Relaxed structures: HfVSe4

Superlattices of HfVSe4 and HfVS4 were built with (0001) interfaces. Each has n planes of Se and then n of S, and n was varied. Each stands free: its atoms and lattice relaxed, so the two kinds of layer share one in-plane lattice. The two pure crystals are given unstrained, in the same structure.

HfVSe4 (P-3m1), spin-polarized, unstable to distortion according to a learned potential, relaxed in rVV10:
{"group": "P-3m1", "cell": {"a": 3.653, "c": 12.128}, "sites": [["Hf", "1a", 0, 0, 0], ["Se", "2d", "1/3", "2/3", 0.136], ["Se", "2d", "1/3", "2/3", 0.621], ["V", "1b", 0, 0, 0.5]]}

HfVSe2S2 (P-3m1), 2 + 2 superlattice, spin-polarized, unstable to distortion according to a learned potential, relaxed in rVV10:
{"group": "P-3m1", "cell": {"a": 3.577, "c": 11.724}, "sites": [["Hf", "1a", 0, 0, 0], ["S", "2d", "1/3", "2/3", 0.3875], ["Se", "2d", "1/3", "2/3", 0.8563], ["V", "1b", 0, 0, 0.5]]}

HfVSe2S2 (P3m1), 4 + 4 superlattice, spin-polarized, unstable to distortion according to a learned potential, relaxed in rVV10:
{"group": "P3m1", "cell": {"a": 3.576, "c": 23.669}, "sites": [["Hf", "1a", 0, 0, 0.0064], ["Hf", "1a", 0, 0, 0.4938], ["S", "1b", "1/3", "2/3", 0.1984], ["S", "1b", "1/3", "2/3", 0.4309], ["S", "1c", "2/3", "1/3", 0.31], ["S", "1c", "2/3", "1/3", 0.5574], ["Se", "1b", "1/3", "2/3", 0.682], ["Se", "1b", "1/3", "2/3", 0.935], ["Se", "1c", "2/3", "1/3", 0.0773], ["Se", "1c", "2/3", "1/3", 0.8089], ["V", "1a", 0, 0, 0.2544], ["V", "1a", 0, 0, 0.7454]]}

HfVS4 (P-3m1), spin-polarized, relaxed in rVV10:
{"group": "P-3m1", "cell": {"a": 3.51, "c": 11.469}, "sites": [["Hf", "1a", 0, 0, 0], ["S", "2d", "1/3", "2/3", 0.1329], ["S", "2d", "1/3", "2/3", 0.6176], ["V", "1b", 0, 0, 0.5]]}
